Relaxed structures: Mo6PtAl

One point defect at a time was put into Mo6PtAl: Al vacancy; Pt-on-Al antisite. The perfect cell has 32 atoms. Its lattice was held, and the atoms relaxed.

Mo6PtAl (Pm-3), relaxed in PBE (Quantum ESPRESSO):
{"group": "Pm-3", "cell": {"a": 4.99}, "sites": [["Al", "1b", 0.5, 0.5, 0.5], ["Mo", "6g", 0, 0.2549, 0.5], ["Pt", "1a", 0, 0, 0]]}

A neutral Al vacancy in Mo6PtAl (Pm-3), 32-atom cell, relaxed in PBE (Quantum ESPRESSO):
{"group": "Im-3", "cell": {"a": 9.979}, "sites": [["Al", "6b", 0, 0, 0.5], ["Mo", "24g", 0, 0.2469, 0.121], ["Mo", "24g", 0, 0.2503, 0.3765], ["Pt", "8c", 0.25, 0.25, 0.25]]}

A neutral Pt-on-Al antisite in Mo6PtAl (Pm-3), 32-atom cell, relaxed in PBE (Quantum ESPRESSO):
{"group": "Im-3", "cell": {"a": 9.979}, "sites": [["Al", "6b", 0, 0, 0.5], ["Mo", "24g", 0, 0.2494, 0.377], ["Mo", "24g", 0, 0.2522, 0.1235], ["Pt", "2a", 0, 0, 0], ["Pt", "8c", 0.25, 0.25, 0.25]]}
